Relaxed structures: HfSc3Ga4Sb4

In HfSc3Ga4Sb4, a fraction x of the Sc atoms was replaced by Zr. Every composition used one cell of 12 atoms with 3 of these sites, and the atoms and the lattice relaxed.

HfSc3Ga4Sb4 (I4mm), relaxed in r2SCAN-L (VASP):
{"group": "I4mm", "cell": {"a": 5.702, "c": 16.273}, "sites": [["Ga", "8c", 0.248, 0.248, 0.251], ["Hf", "2a", 0, 0, 0.8874], ["Sb", "2a", 0, 0, 0.076], ["Sb", "2a", 0, 0, 0.5861], ["Sb", "4b", 0, 0.5, 0.4193], ["Sc", "2a", 0, 0, 0.3996], ["Sc", "4b", 0, 0.5, 0.1042]]}

HfZrSc2Ga4Sb4 (I4mm), relaxed in PBEsol (our DFT code):
{"group": "I4mm", "cell": {"a": 5.625, "c": 16.001}, "sites": [["Ga", "8c", 0.2498, 0.2498, 0.7513], ["Hf", "2a", 0, 0, 0.8873], ["Sb", "2a", 0, 0, 0.0773], ["Sb", "2a", 0, 0, 0.58], ["Sb", "4b", 0, 0.5, 0.4227], ["Sc", "4b", 0, 0.5, 0.1081], ["Zr", "2a", 0, 0, 0.3887]]}

HfZrSc2Ga4Sb4 (I4mm), relaxed in r2SCAN-L (VASP):
{"group": "I4mm", "cell": {"a": 5.674, "c": 16.337}, "sites": [["Ga", "8c", 0.2493, 0.2493, 0.7518], ["Hf", "2a", 0, 0, 0.8872], ["Sb", "2a", 0, 0, 0.0767], ["Sb", "2a", 0, 0, 0.5795], ["Sb", "4b", 0, 0.5, 0.4229], ["Sc", "4b", 0, 0.5, 0.1079], ["Zr", "2a", 0, 0, 0.3879]]}

HfZrSc2Ga4Sb4 (I4mm), relaxed in HSE06 (our DFT code):
{"group": "I4mm", "cell": {"a": 5.685, "c": 16.18}, "sites": [["Ga", "8c", 0.2498, 0.2498, 0.7526], ["Hf", "2a", 0, 0, 0.8901], ["Sb", "2a", 0, 0, 0.0794], ["Sb", "2a", 0, 0, 0.5813], ["Sb", "4b", 0, 0.5, 0.4199], ["Sc", "4b", 0, 0.5, 0.1043], ["Zr", "2a", 0, 0, 0.3906]]}

HfZr2ScGa4Sb4 (Imm2), relaxed in PBEsol (our DFT code):
{"group": "Imm2", "cell": {"a": 5.564, "b": 5.564, "c": 16.329}, "sites": [["Ga", "8e", 0.2497, 0.2505, 0.7508], ["Hf", "2a", 0, 0, 0.8846], ["Sb", "2a", 0, 0, 0.0715], ["Sb", "2a", 0, 0, 0.5744], ["Sb", "2b", 0, 0.5, 0.4295], ["Sb", "2b", 0, 0.5, 0.9242], ["Sc", "2b", 0, 0.5, 0.1101], ["Zr", "2a", 0, 0, 0.3858], ["Zr", "2b", 0, 0.5, 0.6166]]}

HfZr2ScGa4Sb4 (Imm2), relaxed in HSE06 (our DFT code):
{"group": "Imm2", "cell": {"a": 5.616, "b": 5.616, "c": 16.496}, "sites": [["Ga", "8e", 0.2489, 0.2504, 0.2489], ["Hf", "2a", 0, 0, 0.6132], ["Sb", "2a", 0, 0, 0.4262], ["Sb", "2a", 0, 0, 0.9235], ["Sb", "2b", 0, 0.5, 0.0794], ["Sb", "2b", 0, 0.5, 0.5711], ["Sc", "2b", 0, 0.5, 0.8945], ["Zr", "2a", 0, 0, 0.1125], ["Zr", "2b", 0, 0.5, 0.3841]]}

HfZr3Ga4Sb4 (I4mm), relaxed in r2SCAN-L (VASP):
{"group": "I4mm", "cell": {"a": 5.565, "c": 16.894}, "sites": [["Ga", "8c", 0.2499, 0.2499, 0.7504], ["Hf", "2a", 0, 0, 0.883], ["Sb", "2a", 0, 0, 0.0672], ["Sb", "2a", 0, 0, 0.5701], ["Sb", "4b", 0, 0.5, 0.4297], ["Zr", "2a", 0, 0, 0.3838], ["Zr", "4b", 0, 0.5, 0.1175]]}
